Relaxed structures: NbRu2Al

Hydrostatic pressure was applied to NbRu2Al. The atoms and the lattice relaxed at each pressure.

NbRu2Al (Fm-3m), relaxed in PBEsol (Quantum ESPRESSO):
{"group": "Fm-3m", "cell": {"a": 6.123}, "sites": [["Al", "4a", 0, 0, 0], ["Nb", "4b", 0, 0, 0.5], ["Ru", "8c", 0.25, 0.25, 0.25]]}

NbRu2Al (Fm-3m), relaxed in RPBE (GPAW):
{"group": "Fm-3m", "cell": {"a": 6.213}, "sites": [["Al", "4a", 0, 0, 0], ["Nb", "4b", 0, 0, 0.5], ["Ru", "8c", 0.25, 0.25, 0.25]]}

NbRu2Al (Fm-3m), at 1.5 GPa, relaxed in PBEsol (Quantum ESPRESSO):
{"group": "Fm-3m", "cell": {"a": 6.111}, "sites": [["Al", "4a", 0, 0, 0], ["Nb", "4b", 0, 0, 0.5], ["Ru", "8c", 0.25, 0.25, 0.25]]}

NbRu2Al (Fm-3m), at 1.5 GPa, relaxed in RPBE (GPAW):
{"group": "Fm-3m", "cell": {"a": 6.199}, "sites": [["Al", "4a", 0, 0, 0], ["Nb", "4b", 0, 0, 0.5], ["Ru", "8c", 0.25, 0.25, 0.25]]}

NbRu2Al (Fm-3m), at 1.5 GPa, relaxed in r2SCAN (VASP):
{"group": "Fm-3m", "cell": {"a": 6.143}, "sites": [["Al", "4a", 0, 0, 0], ["Nb", "4b", 0, 0, 0.5], ["Ru", "8c", 0.25, 0.25, 0.25]]}

NbRu2Al (Fm-3m), at 3 GPa, relaxed in PBEsol (Quantum ESPRESSO):
{"group": "Fm-3m", "cell": {"a": 6.099}, "sites": [["Al", "4a", 0, 0, 0], ["Nb", "4b", 0, 0, 0.5], ["Ru", "8c", 0.25, 0.25, 0.25]]}

NbRu2Al (Fm-3m), at 3 GPa, relaxed in RPBE (GPAW):
{"group": "Fm-3m", "cell": {"a": 6.186}, "sites": [["Al", "4a", 0, 0, 0], ["Nb", "4b", 0, 0, 0.5], ["Ru", "8c", 0.25, 0.25, 0.25]]}

NbRu2Al (Fm-3m), at 3 GPa, relaxed in r2SCAN (VASP):
{"group": "Fm-3m", "cell": {"a": 6.131}, "sites": [["Al", "4a", 0, 0, 0], ["Nb", "4b", 0, 0, 0.5], ["Ru", "8c", 0.25, 0.25, 0.25]]}

NbRu2Al (Fm-3m), at 4.5 GPa, relaxed in PBEsol (Quantum ESPRESSO):
{"group": "Fm-3m", "cell": {"a": 6.087}, "sites": [["Al", "4a", 0, 0, 0], ["Nb", "4b", 0, 0, 0.5], ["Ru", "8c", 0.25, 0.25, 0.25]]}

NbRu2Al (Fm-3m), at 4.5 GPa, relaxed in RPBE (GPAW):
{"group": "Fm-3m", "cell": {"a": 6.173}, "sites": [["Al", "4a", 0, 0, 0], ["Nb", "4b", 0, 0, 0.5], ["Ru", "8c", 0.25, 0.25, 0.25]]}

NbRu2Al (Fm-3m), at 4.5 GPa, relaxed in r2SCAN (VASP):
{"group": "Fm-3m", "cell": {"a": 6.12}, "sites": [["Al", "4a", 0, 0, 0], ["Nb", "4b", 0, 0, 0.5], ["Ru", "8c", 0.25, 0.25, 0.25]]}

NbRu2Al (Fm-3m), at 4.5 GPa, relaxed in PBE (SIESTA):
{"group": "Fm-3m", "cell": {"a": 6.158}, "sites": [["Al", "4a", 0, 0, 0], ["Nb", "4b", 0, 0, 0.5], ["Ru", "8c", 0.25, 0.25, 0.25]]}
